Relaxed structures from a DFT study of Ge (Fd-3m) with P on 0.463% of the Ge sites (2.0×10²⁰ cm⁻³); periodic array of neutral dopants, at the undoped r2SCAN lattice

They can include metastable forms, forms that only their symmetry keeps from distorting, and reference structures, such as a clean host or a free molecule. Many lattices were held, and may come from another functional.

A doped cell (215 Ge and 1 P atoms), relaxed in r2SCAN on the undoped crystal's lattice:
216
Lattice="17.0294 0 0 0 17.0294 0 0 0 17.0294" pbc="T T T"
Ge 0.702 0.732 0.702
Ge 6.386 0.71 0.711
Ge 12.07 0.687 0.702
Ge 9.224 3.547 0.709
Ge 14.923 3.54 0.702
Ge 3.553 3.552 0.714
Ge 0.714 6.391 0.714
Ge 6.387 6.387 0.709
Ge 12.063 6.387 0.709
Ge 3.549 9.225 0.709
Ge 9.224 9.223 0.709
Ge 14.901 9.224 0.711
Ge 0.709 12.062 0.709
Ge 6.385 12.062 0.709
Ge 12.058 12.057 0.714
Ge 3.548 14.902 0.709
Ge 9.219 14.896 0.714
Ge 14.878 14.908 0.702
Ge 4.968 2.128 2.13
Ge 10.655 2.134 2.117
Ge 16.322 2.131 2.141
Ge 2.13 4.968 2.13
Ge 7.805 4.967 2.129
Ge 13.477 4.956 2.117
Ge 4.967 7.806 2.129
Ge 10.643 7.805 2.129
Ge 16.32 7.806 2.13
Ge 2.129 10.643 2.129
Ge 7.805 10.643 2.129
Ge 13.482 10.642 2.13
Ge 4.967 13.481 2.129
Ge 10.642 13.48 2.13
Ge 16.325 13.493 2.117
Ge 2.117 16.315 2.117
Ge 7.804 16.32 2.13
Ge 13.48 16.318 2.141
Ge 3.54 0.71 3.54
Ge 9.232 0.709 3.54
Ge 6.387 3.547 3.549
Ge 12.063 3.547 3.548
Ge 3.549 6.387 3.549
Ge 9.224 6.386 3.548
Ge 14.901 6.378 3.54
Ge 0.709 9.225 3.549
Ge 6.386 9.224 3.548
Ge 12.063 9.223 3.549
Ge 3.548 12.063 3.548
Ge 9.223 12.061 3.549
Ge 14.9 12.07 3.54
Ge 0.709 14.902 3.548
Ge 6.385 14.901 3.549
Ge 14.901 0.71 3.554
Ge 0.714 3.552 3.553
Ge 12.058 14.896 3.553
Ge 2.13 2.128 4.968
Ge 7.809 2.128 4.963
Ge 13.481 2.13 4.969
Ge 4.967 4.967 4.967
Ge 10.643 4.967 4.967
Ge 16.32 4.968 4.968
Ge 2.129 7.806 4.967
Ge 7.805 7.805 4.967
Ge 13.482 7.801 4.963
Ge 4.967 10.643 4.967
Ge 10.643 10.643 4.967
Ge 16.319 10.647 4.963
Ge 2.129 13.481 4.967
Ge 7.805 13.482 4.967
Ge 13.482 13.481 4.968
Ge 4.963 16.32 4.963
Ge 10.642 16.32 4.968
Ge 16.321 16.319 4.969
Ge 0.711 0.71 6.386
Ge 6.386 0.71 6.386
Ge 12.062 0.71 6.386
Ge 3.549 3.547 6.387
Ge 9.224 3.547 6.385
Ge 14.901 3.549 6.386
Ge 0.709 6.387 6.387
Ge 6.386 6.386 6.386
Ge 12.063 6.387 6.385
Ge 3.548 9.224 6.386
Ge 9.224 9.224 6.386
Ge 14.901 9.224 6.386
Ge 0.709 12.062 6.385
Ge 6.386 12.062 6.386
Ge 12.063 12.062 6.387
Ge 3.549 14.901 6.385
Ge 9.224 14.901 6.387
Ge 14.901 14.9 6.386
Ge 4.963 2.128 7.809
Ge 10.642 2.128 7.804
Ge 16.321 2.13 7.803
Ge 2.129 4.967 7.805
Ge 7.805 4.967 7.805
Ge 13.482 4.968 7.804
Ge 4.967 7.805 7.805
Ge 10.643 7.806 7.805
Ge 16.319 7.801 7.809
Ge 2.129 10.643 7.805
Ge 7.805 10.643 7.805
Ge 13.482 10.647 7.809
Ge 4.967 13.482 7.805
Ge 10.643 13.481 7.805
Ge 16.32 13.481 7.804
Ge 2.13 16.32 7.804
Ge 7.809 16.32 7.809
Ge 13.481 16.319 7.803
Ge 3.54 0.709 9.232
Ge 9.232 0.71 9.232
Ge 14.901 0.71 9.218
Ge 0.709 3.547 9.224
Ge 6.385 3.547 9.224
Ge 12.058 3.552 9.219
Ge 3.548 6.386 9.224
Ge 9.223 6.387 9.223
Ge 14.9 6.378 9.232
Ge 0.709 9.223 9.224
Ge 6.386 9.224 9.224
Ge 12.063 9.225 9.224
Ge 3.549 12.061 9.223
Ge 9.224 12.063 9.224
Ge 14.901 12.07 9.232
Ge 0.714 14.896 9.219
Ge 6.387 14.901 9.224
Ge 12.063 14.902 9.224
Ge 7.804 2.128 10.642
Ge 13.48 2.131 10.631
Ge 4.967 4.967 10.643
Ge 10.642 4.968 10.642
Ge 2.129 7.805 10.643
Ge 7.805 7.806 10.643
Ge 13.482 7.806 10.642
Ge 4.967 10.643 10.643
Ge 10.643 10.643 10.643
Ge 16.32 10.642 10.642
Ge 2.13 13.48 10.642
Ge 7.805 13.481 10.643
Ge 4.968 16.32 10.642
Ge 16.322 16.318 10.631
Ge 2.117 2.134 10.655
Ge 16.325 4.956 10.655
Ge 13.477 13.493 10.655
Ge 10.655 16.315 10.655
Ge 0.702 0.687 12.07
Ge 6.386 0.71 12.062
Ge 12.07 0.732 12.07
Ge 3.548 3.547 12.063
Ge 14.878 3.54 12.07
Ge 9.219 3.552 12.058
Ge 0.709 6.387 12.063
Ge 6.385 6.387 12.063
Ge 12.058 6.391 12.058
Ge 3.549 9.223 12.063
Ge 9.224 9.225 12.063
Ge 14.901 9.224 12.062
Ge 0.714 12.057 12.058
Ge 6.387 12.062 12.063
Ge 12.063 12.062 12.063
Ge 3.553 14.896 12.058
Ge 9.224 14.902 12.063
Ge 14.923 14.908 12.07
Ge 4.969 2.13 13.481
Ge 10.631 2.131 13.48
Ge 16.303 2.112 13.498
Ge 2.117 4.956 13.477
Ge 7.804 4.968 13.482
Ge 13.48 4.98 13.48
Ge 4.963 7.801 13.482
Ge 10.642 7.806 13.482
Ge 16.321 7.808 13.481
Ge 2.13 10.642 13.482
Ge 7.809 10.647 13.482
Ge 13.481 10.641 13.481
Ge 4.968 13.481 13.482
Ge 10.655 13.493 13.477
Ge 16.322 13.469 13.48
Ge 2.141 16.318 13.48
Ge 7.803 16.319 13.481
Ge 13.498 16.336 13.498
Ge 3.554 0.71 14.901
Ge 9.218 0.71 14.901
P 14.901 0.71 14.901
Ge 0.702 3.54 14.923
Ge 6.386 3.549 14.901
Ge 12.07 3.54 14.878
Ge 3.54 6.378 14.901
Ge 9.232 6.378 14.9
Ge 14.901 6.393 14.901
Ge 0.711 9.224 14.901
Ge 6.386 9.224 14.901
Ge 12.062 9.224 14.901
Ge 3.54 12.07 14.9
Ge 9.232 12.07 14.901
Ge 14.901 12.056 14.901
Ge 0.702 14.908 14.878
Ge 6.386 14.9 14.901
Ge 12.07 14.908 14.923
Ge 2.141 2.131 16.322
Ge 7.803 2.13 16.321
Ge 13.498 2.112 16.303
Ge 4.968 4.968 16.32
Ge 10.655 4.956 16.325
Ge 16.322 4.98 16.322
Ge 2.13 7.806 16.32
Ge 7.809 7.801 16.319
Ge 13.481 7.808 16.321
Ge 4.963 10.647 16.319
Ge 10.642 10.642 16.32
Ge 16.321 10.641 16.321
Ge 2.117 13.493 16.325
Ge 7.804 13.481 16.32
Ge 13.48 13.469 16.322
Ge 4.969 16.319 16.321
Ge 10.631 16.318 16.322
Ge 16.303 16.336 16.303
